Computed properties of Sc4CSeS2 (Cmmm)

This crystal was modelled from Sc4CSe3 (Cmmm) by replacing 66.7% of the Se by S in an ordered pattern.

r2SCAN: meta-GGA DFT, gave the structure
HSE06: hybrid DFT, relaxed for itself
PBEsol: plane-wave DFT, relaxed for itself
PET-MAD-S 1.6: machine-learned potential, relaxed for itself

Computing times, on virtual CPUs of a shared AMD EPYC server
Method | k-points | One run
r2SCAN | 6×6×10 | 49 s on 1 CPU
PBEsol | 6×6×10 | 34 s on 1 CPU
HSE06 | 5×5×8 | 46 s on 4 CPUs
HISS | 5×5×8 | 42 s on 4 CPUs
PET-MAD-S 1.6 | n/a | under 1 s on 1 CPU
One run is the wall time to compute the 8-atom cell from scratch, at fixed geometry with those k-points, plus any analysis of its bands, orbitals and charges, which differs between methods.

The formation energy's elemental references include diamond-cubic C and the S8 molecule. HSE06 tends to make a metal's bands too wide and its moments too large, so a GGA is often nearer to measurement. The density of states is a broadened average over interpolated bands, and can be 20% or more from the value at the Fermi level itself.

The crystal is orthorhombic (Cmmm). Its primitive cell in POSCAR format:
Sc4CSeS2
1.0
3.6989 -5.1532 0
3.6989 5.1532 0
0 0 3.5816
C Sc Se S
1 4 1 2
Direct
0.5 0.5 0.5
0.2912 0.2912 0
0.7088 0.7088 0
0.7238 0.2762 0.5
0.2762 0.7238 0.5
0 0 0.5
0 0.5 0
0.5 0 0

Property | r2SCAN | HSE06 | PBEsol | PET-MAD-S 1.6
Formation energy (eV/atom) | −1.852 | −1.777 | −1.692 | −1.831
Volume per atom (Å³) | 17.07 | 16.92 | 16.49 | 17.10
Bulk modulus (GPa) | 111 | 112 | 114 | 99
Density of states within 0.4 eV of E_F (states/eV per atom) | 0.32 | 0.25 | 0.32 | n/a
Shear modulus (GPa) | 80 | 81 | 79 | 71
Debye temperature from elasticity (K) | 565 | 569 | 561 | 534

It has no band gap in r2SCAN, and the states at the Fermi level are mainly Sc d. It has none in HSE06 or HISS either.

At 0 K, PBEsol finds no imaginary vibration at the zone centre. Its r2SCAN energy of mixing from Sc4CSe3 and Sc4CS3 in the Cmmm structure is −31 meV/atom.